Crystal record: MgAu2SnSSe3 (Cm)

MgAu2SnSSe3 was built from MgAg2SiSSe3 (Cm) by replacing Si by Sn, then replacing Ag by Au.

The geometry is from r2SCAN (our DFT code, 500 eV cutoff) under symmetry constraints. Values from the hybrid HSE06 (our DFT code) and PBEsol (our DFT code) follow a separate relaxation.

Computing times, on virtual CPUs of a shared Intel Xeon server
Method | k-points | One run
r2SCAN (our DFT code) | 5×5×5 | 3.4 min on 1 CPU
PBEsol (our DFT code) | 5×5×5 | 2.5 min on 1 CPU
r2SCAN+SOC (our DFT code) | 5×5×5 | 3 min on 4 CPUs
HSE06 (our DFT code) | 3×3×3 | 2.2 min on 1 CPU
ωB97X (VASP) | 3×3×3 | not given
One run is the wall time to compute the 8-atom cell from scratch, at fixed geometry with those k-points, plus any analysis of its bands, orbitals and charges, which differs between methods. Semilocal runs correct the energies, forces and stresses of HSE06 (our DFT code) and ωB97X (VASP) for a coarse k-mesh, and a single run's time leaves them out.

A machine-learned potential finds that this structure, once disturbed, distorts and gains at least 21 meV per atom. The formation energy's elemental references include the S8 molecule. The HSE06 k-mesh is coarse, which can put its gap about 0.05 eV off.

Monoclinic, Cm (No. 8), with a = 8.345 Å, b = 8.361 Å, c = 7.257 Å, β = 124.8°
Mg 2a (0.550, 0, 0.532)
Sn 2a (0.036, 0, 0.513)
S 2a (0.908, 0, 0.750)
Se 2a (0.408, 0, 0.775), 4b (0.375, 0.248, 0.273)
Au 4b (0.439, 0.280, 0.981)

Band gap (eV): r2SCAN gives 0.33, HSE06 gives 0.68, PBEsol gives 0.00
Formation energy (eV/atom): r2SCAN gives −0.456, HSE06 gives −0.457, PBEsol gives −0.355
Volume per atom (Å³): r2SCAN gives 25.99, HSE06 gives 26.13, PBEsol gives 25.30
Harmonic-mean electron mass (m_e): r2SCAN gives 0.130, HSE06 gives 0.142
Harmonic-mean hole mass (m_e): r2SCAN gives 0.16, HSE06 gives 0.21
Highest TO phonon at Γ (cm⁻¹): r2SCAN gives 341, PBEsol gives 331

In r2SCAN the valence edge is mainly Se p, Au d and S p. ωB97X typically makes a semiconductor's gap 4.2 eV too wide. The hybrid ωB97X in the program VASP disagrees on the band gap, giving 4.91 eV.

At 0 K, r2SCAN finds it unstable, with imaginary vibration at the zone centre (down to 44i cm⁻¹).